Relaxed structures: TiMo2S6

In a sheet of TiMo2S6, every S atom was replaced by Se or Te. Each began in the structure of TiMo2S6, and the atoms and the in-plane lattice relaxed within its symmetry.

A sheet of TiMo2S6, relaxed in PBE (SIESTA):
9
Lattice="8.7142 0.0036 0 -0.6074 3.1929 0 0 0 15.9276" pbc="T T F"
S 6.567 1.249 6.266
S 0.901 0.171 6.522
S 3.51 2.322 6.492
Mo 5.593 2.718 7.93
Ti 2.846 0.541 7.964
Mo 8.205 1.561 7.998
S 4.791 0.911 9.406
S 1.575 1.954 9.436
S 7.232 3.03 9.662

A sheet of TiMo2Se6, relaxed in PBEsol (Quantum ESPRESSO):
9
Lattice="8.855 0.0034 0 -0.6173 3.2449 0 0 0 16.5509" pbc="T T F"
Se 6.675 1.27 6.473
Se 0.92 0.175 6.726
Se 3.573 2.361 6.692
Mo 5.695 2.765 8.244
Ti 2.892 0.55 8.275
Mo 8.327 1.584 8.307
Se 4.864 0.925 9.825
Se 1.594 1.984 9.859
Se 7.347 3.079 10.077

A sheet of TiMo2Se6, relaxed in PBE (SIESTA):
9
Lattice="9.1202 0.0052 0 -0.6352 3.3388 0 0 0 16.5509" pbc="T T F"
Se 6.864 1.306 6.422
Se 0.932 0.177 6.738
Se 3.685 2.431 6.685
Mo 5.915 2.855 8.23
Ti 2.979 0.567 8.275
Mo 8.528 1.622 8.321
Se 5.025 0.956 9.813
Se 1.637 2.041 9.866
Se 7.579 3.172 10.129

A sheet of TiMo2Te6, unstable to distortion according to a learned potential, relaxed in PBEsol (Quantum ESPRESSO):
9
Lattice="9.439 0.0001 0 -0.6594 3.4659 0 0 0 16.8712" pbc="T T F"
Te 7.114 1.353 6.464
Te 0.976 0.186 6.743
Te 3.83 2.524 6.69
Ti 3.083 0.586 8.436
Mo 6.102 2.957 8.401
Mo 8.842 1.682 8.47
Te 5.189 0.987 10.128
Te 1.675 2.114 10.181
Te 7.831 3.286 10.407

A sheet of TiMo2Te6, unstable to distortion according to a learned potential, relaxed in PBE (SIESTA):
9
Lattice="9.7388 0.0106 0 -0.6764 3.5556 0 0 0 16.8712" pbc="T T F"
Te 7.345 1.397 6.416
Te 3.97 2.597 6.691
Te 0.986 0.188 6.767
Ti 3.181 0.605 8.436
Mo 6.352 3.051 8.382
Mo 9.072 1.726 8.489
Te 5.376 1.023 10.104
Te 1.716 2.169 10.18
Te 8.079 3.379 10.455

A sheet of TiMo2Se6, held on the lattice of TiMo2S6, relaxed in PBEsol (Quantum ESPRESSO):
9
Lattice="8.5286 0.0013 0 -0.5953 3.1292 0 0 0 15.9276" pbc="T T F"
Se 6.441 1.225 6.144
Se 0.916 0.174 6.336
Se 3.423 2.272 6.315
Mo 5.439 2.656 7.945
Ti 2.785 0.53 7.964
Mo 8.065 1.534 7.982
Se 4.655 0.886 9.591
Se 1.552 1.916 9.612
Se 7.062 2.965 9.784

A sheet of TiMo2Se6, held on the lattice of TiMo2S6, relaxed in PBE (SIESTA):
9
Lattice="8.714 0.0036 0 -0.6074 3.1929 0 0 0 15.9276" pbc="T T F"
Se 6.577 1.251 6.087
Se 0.926 0.176 6.329
Se 3.503 2.321 6.296
Mo 5.592 2.718 7.934
Ti 2.846 0.541 7.964
Mo 8.206 1.561 7.994
Se 4.765 0.907 9.599
Se 1.582 1.955 9.631
Se 7.222 3.028 9.841
